Relaxed structures: MgF2

The crystal structure of MgF2 was changed from rutile to Pnnm, fluorite or Pbcn. The composition was held, and the atoms and the lattice relaxed within each structure's symmetry.

MgF2 (P42/mnm), started as rutile, relaxed in r2SCAN (VASP):
{"group": "P4_2/mnm", "cell": {"a": 4.605, "c": 3.035}, "sites": [["F", "4f", 0.1972, 0.8028, 0.5], ["Mg", "2a", 0, 0, 0]]}

MgF2 (P42/mnm), started as rutile, relaxed in WC (SIESTA):
{"group": "P4_2/mnm", "cell": {"a": 4.659, "c": 3.108}, "sites": [["F", "4f", 0.1958, 0.8042, 0.5], ["Mg", "2a", 0, 0, 0]]}

MgF2 (Fm-3m), unstable to distortion according to a learned potential, relaxed in WC (SIESTA):
{"group": "Fm-3m", "cell": {"a": 4.964}, "sites": [["F", "8c", 0.25, 0.25, 0.25], ["Mg", "4a", 0, 0, 0]]}

MgF2 (Pbcn), relaxed in r2SCAN (VASP):
{"group": "Pbcn", "cell": {"a": 4.564, "b": 5.534, "c": 5.028}, "sites": [["F", "8d", 0.2297, 0.1152, 0.0823], ["Mg", "4c", 0, 0.1563, 0.75]]}

MgF2 (Pbcn), relaxed in PBEsol (VASP):
{"group": "Pbcn", "cell": {"a": 4.594, "b": 5.555, "c": 5.052}, "sites": [["F", "8d", 0.2291, 0.1147, 0.0821], ["Mg", "4c", 0, 0.1574, 0.75]]}

MgF2 (Pbcn), relaxed in WC (SIESTA):
{"group": "Pbcn", "cell": {"a": 4.634, "b": 5.601, "c": 5.118}, "sites": [["F", "8d", 0.2296, 0.1116, 0.0807], ["Mg", "4c", 0, 0.1597, 0.75]]}
